Relaxed structures: SiO2

Biaxial strain was applied to SiO2 in the (001) plane. Positive strain is tensile. The atoms and the rest of the lattice relaxed, so that the only stress is the imposed one.

SiO2 (P212121), relaxed in PBEsol (VASP):
{"group": "P2_12_12_1", "cell": {"a": 7.036, "b": 7.134, "c": 7.135}, "sites": [["O", "4a", 0.0724, 0.18, 0.1686], ["O", "4a", 0.0741, 0.6789, 0.6707], ["O", "4a", 0.1753, 0.418, 0.4308], ["O", "4a", 0.1782, 0.9213, 0.9282], ["Si", "4a", 0.0003, 0.0469, 0.9989], ["Si", "4a", 0.2488, 0.2495, 0.2969]]}

SiO2 (P212121), -1% biaxial strain in the (001) plane, relaxed in PBEsol (VASP):
{"group": "P2_12_12_1", "cell": {"a": 6.965, "b": 7.064, "c": 7.123}, "sites": [["O", "4a", 0.069, 0.1847, 0.1716], ["O", "4a", 0.07, 0.6841, 0.6729], ["O", "4a", 0.1797, 0.4219, 0.4342], ["O", "4a", 0.1815, 0.9239, 0.9327], ["Si", "4a", 0.0002, 0.0511, 0.9993], ["Si", "4a", 0.2493, 0.2497, 0.3003]]}

SiO2 (P212121), -0.5% biaxial strain in the (001) plane, relaxed in PBEsol (VASP):
{"group": "P2_12_12_1", "cell": {"a": 7.0, "b": 7.099, "c": 7.131}, "sites": [["O", "4a", 0.0707, 0.1824, 0.17], ["O", "4a", 0.0721, 0.6814, 0.6718], ["O", "4a", 0.1774, 0.4198, 0.4326], ["O", "4a", 0.18, 0.9227, 0.9303], ["Si", "4a", 0.0003, 0.049, 0.999], ["Si", "4a", 0.249, 0.2495, 0.2986]]}

SiO2 (P212121), +0.5% biaxial strain in the (001) plane, relaxed in PBEsol (VASP):
{"group": "P2_12_12_1", "cell": {"a": 7.07, "b": 7.139, "c": 7.171}, "sites": [["O", "4a", 0.0739, 0.6763, 0.1694], ["O", "4a", 0.0765, 0.1786, 0.6665], ["O", "4a", 0.1741, 0.4192, 0.9265], ["O", "4a", 0.1756, 0.9173, 0.4276], ["Si", "4a", 0.001, 0.0452, 0.4996], ["Si", "4a", 0.2498, 0.749, 0.2949]]}

SiO2 (P212121), +1% biaxial strain in the (001) plane, relaxed in PBEsol (VASP):
{"group": "P2_12_12_1", "cell": {"a": 7.105, "b": 7.147, "c": 7.206}, "sites": [["O", "4a", 0.076, 0.6743, 0.1673], ["O", "4a", 0.0785, 0.1762, 0.665], ["O", "4a", 0.1723, 0.4178, 0.9238], ["O", "4a", 0.1734, 0.9157, 0.4251], ["Si", "4a", 0.0009, 0.0434, 0.4998], ["Si", "4a", 0.2497, 0.7491, 0.2927]]}

SiO2 (P212121), +1% biaxial strain in the (001) plane, other dimensions held, relaxed in PBEsol (VASP):
{"group": "P2_12_12_1", "cell": {"a": 7.105, "b": 7.135, "c": 7.206}, "sites": [["O", "4a", 0.0758, 0.6747, 0.1676], ["O", "4a", 0.0783, 0.1767, 0.6652], ["O", "4a", 0.1726, 0.4182, 0.9241], ["O", "4a", 0.1736, 0.916, 0.4255], ["Si", "4a", 0.0009, 0.0437, 0.4998], ["Si", "4a", 0.2497, 0.749, 0.2929]]}
